Crystal record: ScGa3Al4N8 (P3m1)

This crystal was derived from InGa3Al4N8 (P3m1; itself made from GaAlN2 by substitution) by replacing In by Sc.

Method
We optimised the atoms and lattice with plane-wave r2SCAN in our DFT code, keeping the symmetry. We then ran the hybrid HSE06 (VASP) on the result.

Computing times, on virtual CPUs of a shared AMD EPYC server
Method | k-points | One run
r2SCAN (our DFT code) | 9×9×1 | 30 s on 1 CPU
rSCAN (GPAW) | 9×9×1 | not given
mTASK (VASP) | 9×9×1 | not given
DD-PBE0 (VASP) | 5×5×1 | not given
HSE06 (VASP) | 5×5×1 | not given
One run is the wall time to compute the 16-atom cell from scratch, at fixed geometry with those k-points, plus any analysis of its bands, orbitals and charges, which differs between methods. One run of DD-PBE0 (VASP) leaves out the run for its permittivity.

For the thermal conductivity, force constants were fitted to randomly displaced supercells, with k-meshes of their own, for the phonons' Boltzmann equation with three-phonon, four-phonon and isotope scattering. The crystal is perfect, ordered and at its 0 K volume, and conduction and scattering by electrons are left out. With r2SCAN or PBEsol, half of about 90 measured crystals came within a fifth and nine in ten within a factor of 2, not counting the softest and most anharmonic, for which no value is given. A random alloy can conduct several times less than an ordered one, and tens of times less if its masses differ widely. A learned potential lacks long-range dipole forces, and is typically 10 to 25% from DFT.

Structure
The crystal is trigonal (P3m1). Its primitive cell in extended XYZ format, in Å:
16
Lattice="3.1763 0 0 -1.5881 2.7507 0 0 0 20.6033" pbc="T T T"
N 0 0 0.679
N 0 1.834 3.289
N 0 0 5.745
N 0 1.834 8.355
N 0 0 10.811
N 0 1.834 13.419
N 0 0 15.899
N 0 1.834 18.847
Al 0 1.834 5.186
Al 0 1.834 10.252
Al 0 1.834 15.315
Al 0 1.834 0.121
Ga 0 0 2.644
Ga 0 0 7.71
Ga 0 0 12.777
Sc 0 0 18.045

Properties
Band gap (eV): r2SCAN gives 3.11, HSE06 gives 3.97
Formation energy (eV/atom): r2SCAN gives −1.255
Volume per atom (Å³): r2SCAN gives 11.25
Mean lattice thermal conductivity at 300 K (W/(m K)): r2SCAN gives 95.1

In r2SCAN the gap is indirect; the valence edge is mainly N p; the conduction edge is mainly Sc d.

Stability
At 0 K, r2SCAN finds no imaginary vibration at the zone centre.